Crystal record: Co2FeNi6 (C2/m)

Co2FeNi6 was built from Co2PdNi6 (C2/m) by replacing Pd by Fe.

How was it computed?
The geometry is from r2SCAN (our DFT code, 500 eV cutoff) under symmetry constraints. Values from the hybrid HSE06 (our DFT code) and PBEsol (our DFT code) follow a separate relaxation.

Computing times, on virtual CPUs of a shared AMD EPYC server
Method | k-points | One run
r2SCAN (our DFT code) | 10×10×5 | 2.1 min on 2 CPUs
r2SCAN (VASP) | 10×10×5 | not given
PBEsol (our DFT code) | 10×10×5 | 2.3 min on 1 CPU
MS-B86bl (VASP) | 10×10×5 | not given
r2SCAN+rVV10 (our DFT code) | 10×10×5 | 59 s on 2 CPUs
HSE06 (our DFT code) | 10×10×5 | 6.1 min on 16 CPUs
PBEsol+DMFT (w2dynamics) | 10×10×10 | not given
One run is the wall time to compute the 9-atom cell from scratch, at fixed geometry with those k-points, plus any analysis of its bands, orbitals and charges, which differs between methods. DMFT's k-points and times are for primitive cells, which can have fewer atoms, and one run covers its bands and all the iterations of its loop.

r2SCAN tends to overstate a metal's moments. HSE06 tends to make a metal's bands too wide and its moments too large, so a GGA is often nearer to measurement. The density of states is a broadened average over interpolated bands, and can be 20% or more from the value at the Fermi level itself. Bulk Co2FeNi6 was computed with parallel spins. At its relaxed geometry under PBEsol, the lower of two antiparallel starts ends about 30 meV per magnetic atom higher, and no other order was tried.

What does the calculation predict?
Property | Method and value
Formation energy (eV/atom) | r2SCAN gives −0.040, HSE06 gives −0.156, PBEsol gives −0.020
Spin moment per atom (μB) | r2SCAN gives 1.20, HSE06 gives 1.31, PBEsol gives 1.09
Volume per atom (Å³) | r2SCAN gives 10.71, HSE06 gives 11.29, PBEsol gives 10.48
Density of states at E_F (states/eV per atom) | r2SCAN gives 0.85, HSE06 gives 0.33, PBEsol gives 1.07

It has no band gap in r2SCAN, and the states at the Fermi level are mainly Ni d and Co d. It has none in HSE06 either. Dynamical mean-field theory (PBEsol+DMFT in w2dynamics; U = 7.3 eV and J = 0.88 eV on Co d; U = 6.6 eV and J = 0.82 eV on Fe d; U = 8.5 eV and J = 0.93 eV on Ni d) describes the paramagnet at 600 K. Such results depend on U and J. The paramagnet is a metal whose carriers scatter off the localised d electrons of Fe, so no mass enhancement is given. It has unscreened d moments of up to 2.3 μB.

What is known of its stability?
At 0 K, the machine-learned potential MACE-MPA-0 finds no imaginary vibration in a supercell of 36 atoms.

Where are the atoms?
The crystal is monoclinic (C2/m). Its primitive cell in fractional coordinates:
a, b, c = 4.319, 4.319, 7.436 Å; α, β, γ = 108.08°, 108.08°, 47.64°
Co 0.3307 0.3307 0.7752
Co 0.6693 0.6693 0.2248
Ni 0.9989 0.9989 0.3333
Ni 0.0011 0.0011 0.6667
Ni 0.3325 0.3325 0.4452
Ni 0.6675 0.6675 0.5548
Ni 0.3343 0.3343 0.1112
Ni 0.6657 0.6657 0.8888
Fe 0 0 0